Computed properties of Rb2BaCd2Se2S2 (Cm)

This crystal was modelled from Cs2BaCd2Se4 (C2/m) by replacing Cs by Rb, then replacing 50% of the Se by S in an ordered pattern.

Method
Structure relaxed by HSE06 in the program VASP. Also run on that structure: mBJ (VASP). Relaxed separately: r2SCAN (VASP) and the machine-learned potential PET-MAD-S 1.6.

Computing times, on virtual CPUs of a shared Intel Xeon server
Method | k-points | One run
HSE06 (VASP) | 3×2×3 | 5.1 min on 8 CPUs
r2SCAN (VASP) | 6×4×6 | 6.8 min on 4 CPUs
mBJ (VASP) | 6×4×6 | 11 min on 2 CPUs
TPSSh (VASP) | 3×2×3 | 2.8 min on 12 CPUs
PET-MAD-S 1.6 | n/a | under 1 s on 1 CPU
One run is the wall time to compute the 9-atom cell from scratch, at fixed geometry with those k-points, plus any analysis of its bands, orbitals and charges, which differs between methods. Semilocal runs correct the energies, forces and stresses of HSE06 (VASP) for a coarse k-mesh, and a single run's time leaves them out.

The formation energy's elemental references include the S8 molecule. The HSE06 k-mesh is coarse, which can put its gap about 0.1 eV off.

Structure
Monoclinic, Cm (No. 8), with a = 17.172 Å, b = 4.417 Å, c = 8.527 Å, β = 113.0°
S 2a (0.7877, 0, 0.846), 2a (0.4765, 0, 0.238)
Se 2a (0.2118, 0, 0.182), 2a (0.5202, 0, 0.743)
Cd 2a (0.6715, 0, 0.976), 2a (0.3274, 0, 0.029)
Rb 2a (0.8847, 0, 0.436), 2a (0.1248, 0, 0.551)
Ba 2a (0.9954, 0, 0.999)

Properties
Property | Method and value
Band gap (eV) | HSE06 gives 2.41, r2SCAN gives 1.87, mBJ gives 2.90
Formation energy (eV/atom) | HSE06 gives −1.274, r2SCAN gives −1.360, PET-MAD-S 1.6 gives −1.388
Volume per atom (Å³) | HSE06 gives 33.08, r2SCAN gives 32.70, PET-MAD-S 1.6 gives 32.71
Bulk modulus (GPa) | PET-MAD-S 1.6 gives 18
Harmonic-mean electron mass (m_e) | r2SCAN gives 0.284

AK13 in the program VASP disagrees on the harmonic-mean electron mass, giving 0.696 m_e.

Stability
At 0 K, PET-MAD-S 1.6 finds no imaginary vibration in a supercell of 18 atoms.